Crystal record: CdHg3Zn4Se8 (P3m1)

This crystal was derived from CdHg3Zn4S8 (P3m1; itself made from ZnS by substitution) by replacing S by Se.

Method
Structure relaxed by r2SCAN in our DFT code. Relaxed separately: PBEsol (our DFT code).

Computing times, on virtual CPUs of a shared AMD EPYC server
Method | k-points | One run
r2SCAN (our DFT code) | 7×7×1 | 2 min on 1 CPU
PBEsol (our DFT code) | 7×7×1 | 68 s on 1 CPU
TASK (VASP) | 7×7×1 | not given
B1WC (VASP) | 4×4×1 | not given
HSE06 (our DFT code) | 4×4×1 | 1.9 min on 2 CPUs
G0W0@r2SCAN (VASP) | 3×3×1 | not given
One run is the wall time to compute the 16-atom cell from scratch, at fixed geometry with those k-points, plus any analysis of its bands, orbitals and charges, which differs between methods.

Spin-orbit coupling is left out of the properties listed below, though the crystal holds Hg. For the thermal conductivity, force constants were fitted to randomly displaced supercells, with k-meshes of their own, for the phonons' Boltzmann equation with three-phonon, four-phonon and isotope scattering. The crystal is perfect, ordered and at its 0 K volume, and conduction and scattering by electrons are left out. With PBEsol, half of about 90 measured crystals came within a fifth and nine in ten within a factor of 1.7, not counting the softest and most anharmonic, for which no value is given. Heat that tunnels between modes is added, by Wigner's formula. Where a gap was too narrow for Born charges, long-range dipole forces are left out, which in tests changed a value by up to about 10%. A random alloy can conduct several times less than an ordered one, and tens of times less if its masses differ widely.

Properties
Method | Band gap (eV) | Formation energy (eV/atom) | Volume per atom (Å³) | Mean lattice thermal conductivity at 300 K (W/(m K))
r2SCAN | 0.22 | −0.581 | 25.92 | n/a
PBEsol | 0.00 | −0.453 | 25.40 | 1.16

The r2SCAN gap is so narrow that the bands may be crossed or inverted. TASK in the program VASP disagrees on the band gap, giving 0.77 eV. The hybrid HSE06 in our DFT code disagrees on the band gap, giving 0.69 eV. mBJ in the program VASP has no result, as it failed a test of convergence.

Stability
At 0 K, r2SCAN finds no imaginary vibration at the zone centre.

Structure
The crystal is trigonal, P3m1 (No. 156), with a = 4.167 Å, c = 27.584 Å. Its sites are Se 1c (2/3, 1/3, 0.5787), 1b (1/3, 2/3, 0.9817), 1a (0, 0, 0.2127), 1b (1/3, 2/3, 0.3480), 1a (0, 0, 0.8485), 1a (0, 0, 0.4636), 1b (1/3, 2/3, 0.7133), 1c (2/3, 1/3, 0.0976); Zn 1a (0, 0, 0.1242), 1c (2/3, 1/3, 0.0088), 1a (0, 0, 0.3746), 1c (2/3, 1/3, 0.4902); Cd 1b (1/3, 2/3, 0.8858); Hg 1a (0, 0, 0.7528), 1b (1/3, 2/3, 0.2521), 1b (1/3, 2/3, 0.6179).